Relaxed structures: Ni3In

In Ni3In, the spins of the Ni atoms were started parallel, alternating in sign from one plane of Ni to the next, or absent. The atoms, the lattice and the sizes of the moments relaxed in each state.

Ni3In (Pm-3m), spins ferromagnetic, relaxed in r2SCAN (VASP):
{"group": "Pm-3m", "cell": {"a": 3.702}, "sites": [["In", "1a", 0, 0, 0], ["Ni", "3c", 0, 0.5, 0.5]]}

Ni3In (Pm-3m), spins ferromagnetic, relaxed in PBEsol (Quantum ESPRESSO):
{"group": "Pm-3m", "cell": {"a": 3.679}, "sites": [["In", "1a", 0, 0, 0], ["Ni", "3c", 0, 0.5, 0.5]]}

Ni3In (Pm-3m), spins alternating (111) planes, relaxed in r2SCAN (VASP) (doubtful: the run may have ended in a false, metastable or unconverged electronic or spin state):
{"group": "Pm-3m", "cell": {"a": 3.7}, "sites": [["In", "1a", 0, 0, 0], ["Ni", "3c", 0, 0.5, 0.5]]}

Ni3In (Pm-3m), spins alternating (111) planes, relaxed in PBEsol (Quantum ESPRESSO):
{"group": "Pm-3m", "cell": {"a": 3.678}, "sites": [["In", "1a", 0, 0, 0], ["Ni", "3c", 0, 0.5, 0.5]]}

Ni3In (Pm-3m), no spin, relaxed in r2SCAN (VASP):
{"group": "Pm-3m", "cell": {"a": 3.698}, "sites": [["In", "1a", 0, 0, 0], ["Ni", "3c", 0, 0.5, 0.5]]}

Ni3In (Pm-3m), no spin, relaxed in PBEsol (Quantum ESPRESSO):
{"group": "Pm-3m", "cell": {"a": 3.678}, "sites": [["In", "1a", 0, 0, 0], ["Ni", "3c", 0, 0.5, 0.5]]}
